Computed properties of W4AlC2As (P-6m2)

W4AlC2As was derived from Nb4AlC2As (P-6m2) by replacing Nb by W.

Method
Our DFT code relaxed the cell in r2SCAN, with our DFT code's soft PAW datasets, plane waves to 500 eV, Gaussian smearing of 0.1 eV. That geometry also served for the hybrid HSE06 (our DFT code). A copy was also relaxed with PBEsol (our DFT code).

Computing times, on virtual CPUs of a shared AMD EPYC server
Method | k-points | One run
r2SCAN (our DFT code) | 14×14×3 | 57 s on 1 CPU
PBEsol (our DFT code) | 14×14×3 | 25 s on 1 CPU
MS2 (GPAW) | 14×14×3 | not given
HSE06 (our DFT code) | 11×11×3 | 64 s on 4 CPUs
HISS+SOC (our DFT code) | 11×11×3 | 2.2 min on 16 CPUs
One run is the wall time to compute the 8-atom cell from scratch, at fixed geometry with those k-points, plus any analysis of its bands, orbitals and charges, which differs between methods.

The formation energy's elemental references include diamond-cubic C. HSE06 tends to make a metal's bands too wide and its moments too large, so a GGA is often nearer to measurement. The density of states is a broadened average over interpolated bands, and can be 20% or more from the value at the Fermi level itself.

Properties
Formation energy (eV/atom): r2SCAN gives 0.131, PBEsol gives 0.062
Volume per atom (Å³): r2SCAN gives 13.39, PBEsol gives 13.22
Density of states at E_F (states/eV per atom): r2SCAN gives 0.58, HSE06 gives 0.49, PBEsol gives 0.60
Highest phonon at Γ (cm⁻¹): PBEsol gives 641

It has no band gap in r2SCAN, and the states at the Fermi level are mainly W d. It has none in HSE06 or HISS+SOC either. The machine-learned potential MACE-MPA-0 disagrees on the highest TO phonon at Γ, giving 415 cm⁻¹.

Stability
At 0 K, PBEsol finds it unstable against strain, though PBEsol in the program GPAW finds no imaginary vibration at the zone centre. In r2SCAN it is unstable against its elements.

Structure
data_W4AlC2As
_symmetry_space_group_name_H-M 'P-6m2'
_symmetry_Int_Tables_number 187
_cell_length_a 3.105
_cell_length_b 3.105
_cell_length_c 12.837
_cell_angle_alpha 90
_cell_angle_beta 90
_cell_angle_gamma 120
loop_
_atom_site_label
_atom_site_fract_x
_atom_site_fract_y
_atom_site_fract_z
C1 0.3333 0.6667 0.2567
Al1 0.6667 0.3333 0
As1 0 0 0.5
W1 0.6667 0.3333 0.3463
W2 0 0 0.1685